Relaxed structures: WTiO4

Films of WTiO4 with (100) faces were cut to different thicknesses. Each has the bulk's composition, and bare surfaces. Indices refer to the conventional cell of the ordered crystal (Cmmm). On the tetragonal axes of the simpler crystal in which Ti and W aren't told apart, (100) is of the type {110}. The in-plane lattice was held at the bulk's, and all atoms relaxed.

The (100) surface of WTiO4 (Cmmm), 6.7 Å film, relaxed in PBE (VASP):
12
Lattice="6.9254 0 0 0 2.875 0 0 0 19.0799" pbc="T T F"
O 0 0 6.333
Ti 0 1.438 7.421
O 2.134 1.438 7.667
O 4.792 1.438 7.667
W 3.463 0 8.214
O 0 0 9.018
O 3.463 0 10.062
W 0 0 10.866
O 1.329 1.438 11.413
O 5.596 1.438 11.413
Ti 3.463 1.438 11.659
O 3.463 0 12.747

The (100) surface of WTiO4 (Cmmm), 10.0 Å film, relaxed in PBE (VASP):
18
Lattice="6.9254 0 0 0 2.875 0 0 0 22.4222" pbc="T T F"
O 0 0 6.566
O 2.134 1.438 7.492
O 4.791 1.438 7.492
Ti 0 1.438 7.664
W 3.463 0 7.954
O 0 0 9.232
O 3.463 0 9.788
W 0 0 11.211
O 1.469 1.438 11.211
Ti 3.463 1.438 11.211
O 5.456 1.438 11.211
O 3.463 0 12.634
O 0 0 13.19
W 3.463 0 14.469
Ti 0 1.438 14.758
O 2.134 1.438 14.931
O 4.791 1.438 14.931
O 0 0 15.856

The (100) surface of WTiO4 (Cmmm), 13.4 Å film, relaxed in PBE (VASP):
24
Lattice="6.9254 0 0 0 2.875 0 0 0 25.7644" pbc="T T F"
O 0 0 6.397
Ti 0 1.438 7.498
O 2.144 1.438 7.564
O 4.781 1.438 7.564
W 3.463 0 8.088
O 0 0 9.047
O 3.463 0 9.922
W 0 0 10.97
O 1.451 1.438 11.157
O 5.474 1.438 11.157
Ti 3.463 1.438 11.424
O 3.463 0 12.742
O 0 0 13.022
Ti 0 1.438 14.341
O 2.012 1.438 14.608
O 4.914 1.438 14.608
W 3.463 0 14.795
O 0 0 15.843
O 3.463 0 16.717
W 0 0 17.677
O 1.319 1.438 18.2
O 5.607 1.438 18.2
Ti 3.463 1.438 18.267
O 3.463 0 19.368
